InAlTe2 (C2/m)

InAlTe2 was built from InAlS2 (C2/m) by replacing S by Te.

Method
The geometry is from r2SCAN (our DFT code, 500 eV cutoff) under symmetry constraints. Values from the hybrid HSE06 (our DFT code) and PBEsol (our DFT code) follow a separate relaxation.

Computing times, on virtual CPUs of a shared Intel Xeon server
Method | k-points | One run
r2SCAN (our DFT code) | 5×5×4 | 2.1 min on 1 CPU
r2SCAN (VASP) | 5×5×4 | not given
PBEsol (our DFT code) | 5×5×4 | 75 s on 1 CPU
TPSS (VASP) | 5×5×4 | not given
HSE06 (our DFT code) | 5×5×4 | 2.7 min on 4 CPUs
One run is the wall time to compute the 8-atom cell from scratch, at fixed geometry with those k-points, plus any analysis of its bands, orbitals and charges, which differs between methods.

An atom moved by 0.8 Å as the cell relaxed, so its bonds may not be those that it was built with. A machine-learned potential finds that this structure, once disturbed, distorts and gains at least 25 meV per atom. Spin-orbit coupling is left out of the properties listed below, though the crystal holds Te.

Properties
Property | r2SCAN | HSE06 | PBEsol
Band gap (eV) | 1.02 | 1.36 | 0.45
Formation energy (eV/atom) | −0.398 | −0.418 | −0.239
Volume per atom (Å³) | 38.76 | 39.05 | 35.21
Harmonic-mean electron mass (m_e) | 0.341 | 0.345 | 0.272
Harmonic-mean hole mass (m_e) | 0.80 | 0.75 | 0.53
Highest TO phonon at Γ (cm⁻¹) | 355 | 359 | 350

In r2SCAN the gap is indirect; the valence edge is mainly Te p and In s; the conduction edge is mainly In p and Al s.

Stability
At 0 K, r2SCAN finds it unstable, with imaginary vibration at the zone centre (down to 27i cm⁻¹).

Structure
The crystal is monoclinic (C2/m). Its primitive cell in POSCAR format:
InAlTe2
1.0
5.9343 -3.2782 0.0357
5.9343 3.2782 0.0357
-0.3736 0 7.9667
Al Te In
2 4 2
Direct
0.7521 0.2479 0
0.2479 0.7521 0
0.9807 0.9807 0.7414
0.0193 0.0193 0.2586
0.3307 0.3307 0.04
0.6693 0.6693 0.96
0.2397 0.2397 0.659
0.7603 0.7603 0.341